Relaxed structures: YGe

A uniaxial stress strained YGe along [100]. Positive strain is tensile. The atoms and the rest of the lattice relaxed, so that the only stress is the imposed one.

YGe (Cmcm), relaxed in AM05 (VASP):
{"group": "Cmcm", "cell": {"a": 4.246, "b": 10.636, "c": 3.911}, "sites": [["Ge", "4c", 0, 0.4159, 0.75], ["Y", "4c", 0, 0.1387, 0.75]]}

YGe (Cmcm), -1.2% uniaxial strain along [100], relaxed in r2SCAN (our DFT code):
{"group": "Cmcm", "cell": {"a": 4.229, "b": 10.753, "c": 3.981}, "sites": [["Ge", "4c", 0, 0.4152, 0.75], ["Y", "4c", 0, 0.1385, 0.75]]}

YGe (Cmcm), -1.2% uniaxial strain along [100], relaxed in PBEsol (our DFT code):
{"group": "Cmcm", "cell": {"a": 4.192, "b": 10.635, "c": 3.932}, "sites": [["Ge", "4c", 0, 0.4158, 0.75], ["Y", "4c", 0, 0.1388, 0.75]]}

YGe (Cmcm), -1.2% uniaxial strain along [100], relaxed in r2SCAN+SOC (our DFT code):
{"group": "Cmcm", "cell": {"a": 4.232, "b": 10.753, "c": 3.977}, "sites": [["Ge", "4c", 0, 0.4152, 0.75], ["Y", "4c", 0, 0.1385, 0.75]]}

YGe (Cmcm), -1.2% uniaxial strain along [100], relaxed in MS-B86bl (VASP):
{"group": "Cmcm", "cell": {"a": 4.243, "b": 10.764, "c": 3.967}, "sites": [["Ge", "4c", 0, 0.417, 0.75], ["Y", "4c", 0, 0.1392, 0.75]]}

YGe (Cmcm), -1.2% uniaxial strain along [100], relaxed in HSE06 (our DFT code):
{"group": "Cmcm", "cell": {"a": 4.232, "b": 10.726, "c": 3.97}, "sites": [["Ge", "4c", 0, 0.4155, 0.75], ["Y", "4c", 0, 0.1386, 0.75]]}

YGe (Cmcm), -1.2% uniaxial strain along [100], relaxed in optB88-vdW (CP2K):
{"group": "Cmcm", "cell": {"a": 4.226, "b": 10.842, "c": 4.044}, "sites": [["Ge", "4c", 0, 0.411, 0.75], ["Y", "4c", 0, 0.1376, 0.75]]}

YGe (Cmcm), -2.4% uniaxial strain along [100], relaxed in r2SCAN (our DFT code):
{"group": "Cmcm", "cell": {"a": 4.177, "b": 10.771, "c": 4.007}, "sites": [["Ge", "4c", 0, 0.415, 0.75], ["Y", "4c", 0, 0.1384, 0.75]]}

YGe (Cmcm), -2.4% uniaxial strain along [100], relaxed in PBEsol (our DFT code):
{"group": "Cmcm", "cell": {"a": 4.141, "b": 10.651, "c": 3.956}, "sites": [["Ge", "4c", 0, 0.4158, 0.75], ["Y", "4c", 0, 0.139, 0.75]]}

YGe (Cmcm), -2.4% uniaxial strain along [100], relaxed in r2SCAN+SOC (our DFT code):
{"group": "Cmcm", "cell": {"a": 4.18, "b": 10.771, "c": 4.001}, "sites": [["Ge", "4c", 0, 0.415, 0.75], ["Y", "4c", 0, 0.1385, 0.75]]}

YGe (Cmcm), -2.4% uniaxial strain along [100], relaxed in MS-B86bl (VASP):
{"group": "Cmcm", "cell": {"a": 4.191, "b": 10.774, "c": 3.998}, "sites": [["Ge", "4c", 0, 0.4169, 0.75], ["Y", "4c", 0, 0.1391, 0.75]]}

YGe (Cmcm), -2.4% uniaxial strain along [100], relaxed in HSE06 (our DFT code):
{"group": "Cmcm", "cell": {"a": 4.181, "b": 10.752, "c": 3.99}, "sites": [["Ge", "4c", 0, 0.4156, 0.75], ["Y", "4c", 0, 0.1388, 0.75]]}

YGe (Cmcm), -2.4% uniaxial strain along [100], relaxed in optB88-vdW (CP2K):
{"group": "Cmcm", "cell": {"a": 4.175, "b": 10.861, "c": 4.074}, "sites": [["Ge", "4c", 0, 0.4106, 0.75], ["Y", "4c", 0, 0.1375, 0.75]]}

YGe (Cmcm), -3.6% uniaxial strain along [100], relaxed in r2SCAN (our DFT code):
{"group": "Cmcm", "cell": {"a": 4.126, "b": 10.791, "c": 4.034}, "sites": [["Ge", "4c", 0, 0.4146, 0.75], ["Y", "4c", 0, 0.1384, 0.75]]}

YGe (Cmcm), -3.6% uniaxial strain along [100], relaxed in PBEsol (our DFT code):
{"group": "Cmcm", "cell": {"a": 4.09, "b": 10.668, "c": 3.983}, "sites": [["Ge", "4c", 0, 0.4157, 0.75], ["Y", "4c", 0, 0.1391, 0.75]]}

YGe (Cmcm), -3.6% uniaxial strain along [100], relaxed in AM05 (VASP):
{"group": "Cmcm", "cell": {"a": 4.094, "b": 10.682, "c": 3.984}, "sites": [["Ge", "4c", 0, 0.4159, 0.75], ["Y", "4c", 0, 0.1392, 0.75]]}

YGe (Cmcm), -3.6% uniaxial strain along [100], relaxed in r2SCAN+SOC (our DFT code):
{"group": "Cmcm", "cell": {"a": 4.129, "b": 10.791, "c": 4.028}, "sites": [["Ge", "4c", 0, 0.4147, 0.75], ["Y", "4c", 0, 0.1384, 0.75]]}

YGe (Cmcm), -3.6% uniaxial strain along [100], relaxed in MS-B86bl (VASP):
{"group": "Cmcm", "cell": {"a": 4.14, "b": 10.792, "c": 4.029}, "sites": [["Ge", "4c", 0, 0.4169, 0.75], ["Y", "4c", 0, 0.1392, 0.75]]}

YGe (Cmcm), -3.6% uniaxial strain along [100], relaxed in HSE06 (our DFT code):
{"group": "Cmcm", "cell": {"a": 4.13, "b": 10.774, "c": 4.012}, "sites": [["Ge", "4c", 0, 0.4156, 0.75], ["Y", "4c", 0, 0.139, 0.75]]}

YGe (Cmcm), -3.6% uniaxial strain along [100], relaxed in optB88-vdW (CP2K):
{"group": "Cmcm", "cell": {"a": 4.124, "b": 10.883, "c": 4.104}, "sites": [["Ge", "4c", 0, 0.4101, 0.75], ["Y", "4c", 0, 0.1374, 0.75]]}

YGe (Cmcm), -3.6% uniaxial strain along [100], other dimensions held, relaxed in r2SCAN (our DFT code):
{"group": "Cmcm", "cell": {"a": 4.126, "b": 10.735, "c": 3.958}, "sites": [["Ge", "4c", 0, 0.4157, 0.75], ["Y", "4c", 0, 0.1392, 0.75]]}

YGe (Cmcm), -3.6% uniaxial strain along [100], other dimensions held, relaxed in PBEsol (our DFT code):
{"group": "Cmcm", "cell": {"a": 4.09, "b": 10.62, "c": 3.909}, "sites": [["Ge", "4c", 0, 0.4164, 0.75], ["Y", "4c", 0, 0.1397, 0.75]]}

YGe (Cmcm), -3.6% uniaxial strain along [100], other dimensions held, relaxed in r2SCAN+SOC (our DFT code):
{"group": "Cmcm", "cell": {"a": 4.129, "b": 10.734, "c": 3.955}, "sites": [["Ge", "4c", 0, 0.4157, 0.75], ["Y", "4c", 0, 0.1392, 0.75]]}

YGe (Cmcm), -3.6% uniaxial strain along [100], other dimensions held, relaxed in MS-B86bl (VASP):
{"group": "Cmcm", "cell": {"a": 4.14, "b": 10.752, "c": 3.94}, "sites": [["Ge", "4c", 0, 0.4171, 0.75], ["Y", "4c", 0, 0.1398, 0.75]]}

YGe (Cmcm), -3.6% uniaxial strain along [100], other dimensions held, relaxed in HSE06 (our DFT code):
{"group": "Cmcm", "cell": {"a": 4.13, "b": 10.704, "c": 3.95}, "sites": [["Ge", "4c", 0, 0.4162, 0.75], ["Y", "4c", 0, 0.1394, 0.75]]}

YGe (Cmcm), -3.6% uniaxial strain along [100], other dimensions held, relaxed in optB88-vdW (CP2K):
{"group": "Cmcm", "cell": {"a": 4.124, "b": 10.825, "c": 4.017}, "sites": [["Ge", "4c", 0, 0.4116, 0.75], ["Y", "4c", 0, 0.1385, 0.75]]}
